Crystal record: AgZn3InSe5 (P1)

This crystal was modelled from AgZn3InS5 (P1) by replacing S by Se.

Method
Our DFT code relaxed the cell in PBEsol, with our DFT code's soft PAW datasets, plane waves to 420 eV, Gaussian smearing of 0.02 eV. That geometry also served for the hybrid HSE06 (VASP). A copy was also relaxed with the machine-learned potential MACE-MPA-0.

Computing times, on virtual CPUs of a shared AMD EPYC server
Method | k-points | One run
PBEsol (our DFT code) | 4×4×2 | 2 min on 2 CPUs
r2SCAN (our DFT code) | 4×4×2 | 2.1 min on 2 CPUs
HSE06 (VASP) | 2×2×1 | not given
r2SCAN0 (our DFT code) | 2×2×1 | 2.2 min on 2 CPUs
MACE-MPA-0 | n/a | under 1 s on 1 CPU
One run is the wall time to compute the 20-atom cell from scratch, at fixed geometry with those k-points, plus any analysis of its bands, orbitals and charges, which differs between methods.

Structure
The crystal is triclinic (P1). Its primitive cell in extended XYZ format, in Å:
20
Lattice="6.7059 -0.0002 -0.0019 0.0047 7.0642 0.0041 0.0064 3.5376 10.2173" pbc="T T T"
Se 2.435 7.154 4.098
Se 2.458 3.417 6.108
Se 2.428 3.463 2.104
Se 2.596 7.12 8.296
Se 2.612 3.633 10.08
Se 5.79 9.524 8.053
Se 5.791 2.44 0.131
Se 5.802 2.322 4.08
Se 5.945 5.863 2.16
Se 5.959 5.804 6.07
Zn 0.04 3.467 6.045
Zn 3.347 9.43 8.097
Zn 3.349 2.42 0.065
Zn 3.341 2.351 4.139
Zn 6.641 3.533 2.132
Zn 6.689 7.097 4.132
Ag 0.027 3.541 10.211
Ag 3.365 5.841 6.155
In 3.348 5.926 2.02
In 6.705 7.11 8.19

Properties
Property | PBEsol | HSE06 | MACE-MPA-0
Band gap (eV) | 0.57 | 1.74 | n/a
Formation energy (eV/atom) | −0.535 | n/a | −0.596
Volume per atom (Å³) | 24.20 | n/a | 25.77
Bulk modulus (GPa) | n/a | n/a | 50

In PBEsol the gap is direct; the valence edge is mainly Se p; the conduction edge is mainly Zn s and Se s. r2SCAN0 typically makes a semiconductor's gap 0.7 eV too wide. The hybrid r2SCAN0 in our DFT code disagrees on the band gap, giving 2.70 eV.

Stability
At 0 K, PBEsol finds no imaginary vibration at the zone centre.